Relaxed structures: Co3Pd

The amount of Cu in Co3Pd was varied, by putting it in place of one Co atom (site 3 of 3) in cells of 32, 16 and 8 atoms. In each cell the atoms and the lattice relaxed.

Co3Pd (Pmm2), spin-polarized, relaxed in r2SCAN:
{"group": "Pmm2", "cell": {"a": 2.597, "b": 4.117, "c": 4.456}, "sites": [["Co", "1a", 0, 0, 0.35], ["Co", "1b", 0, 0.5, 0.6651], ["Co", "1c", 0.5, 0, 0.8189], ["Pd", "1d", 0.5, 0.5, 0.1661]]}

Cu substituting for Co (site 3 of 3) in Co3Pd (Pmm2), 4.17% Cu, spin-polarized, relaxed in LDA:
{"group": "Imm2", "cell": {"a": 8.071, "b": 10.174, "c": 8.772}, "sites": [["Co", "2a", 0, 0, 0.6757], ["Co", "2b", 0, 0.5, 0.1754], ["Co", "2b", 0, 0.5, 0.6732], ["Co", "4c", 0.2458, 0.5, 0.8334], ["Co", "4c", 0.2498, 0.5, 0.3329], ["Co", "4d", 0, 0.1249, 0.4113], ["Co", "4d", 0, 0.126, 0.9075], ["Co", "4d", 0, 0.2499, 0.6754], ["Co", "4d", 0, 0.2522, 0.1765], ["Co", "4d", 0, 0.3751, 0.4101], ["Co", "4d", 0, 0.3763, 0.9105], ["Co", "8e", 0.2498, 0.2507, 0.832], ["Cu", "2a", 0, 0, 0.172], ["Pd", "8e", 0.2495, 0.3746, 0.5822], ["Pd", "8e", 0.2499, 0.125, 0.583]]}

Cu substituting for Co (site 3 of 3) in Co3Pd (Pmm2), 8.33% Cu, spin-polarized, relaxed in LDA:
{"group": "Fmm2", "cell": {"a": 8.074, "b": 10.196, "c": 8.773}, "sites": [["Co", "4a", 0, 0, 0.6735], ["Co", "8b", 0.25, 0.25, 0.332], ["Co", "8c", 0, 0.125, 0.9082], ["Co", "8c", 0, 0.1252, 0.4109], ["Co", "8c", 0, 0.2474, 0.6761], ["Co", "8d", 0.2464, 0, 0.8342], ["Cu", "4a", 0, 0, 0.1725], ["Pd", "16e", 0.2496, 0.1253, 0.5828]]}

Cu substituting for Co (site 3 of 3) in Co3Pd (Pmm2), 16.7% Cu, spin-polarized, relaxed in LDA:
8
Lattice="-2.5466 -4.0533 0 -2.5466 4.0533 0 2.5466 0 -4.3909" pbc="T T T"
Co -1.262 0 -3.602
Co 1.262 0 -3.602
Co 0 -2.064 -2.93
Co 0 2.064 -2.93
Co -2.547 0 -1.542
Cu 0 0 -1.51
Pd -1.273 -2.027 -0.724
Pd -1.273 2.027 -0.724

Cu substituting for Co (site 3 of 3) in Co3Pd (Pmm2), 16.7% Cu, spin-polarized, relaxed in r2SCAN:
8
Lattice="-2.5925 -4.1119 0 -2.5925 4.1119 0 2.5925 0 -4.5372" pbc="T T T"
Co -1.28 0 -3.734
Co 1.28 0 -3.734
Co 0 -2.066 -2.999
Co 0 2.066 -2.999
Co -2.592 0 -1.658
Cu 0 0 -1.552
Pd -1.296 -2.056 -0.736
Pd -1.296 2.056 -0.736
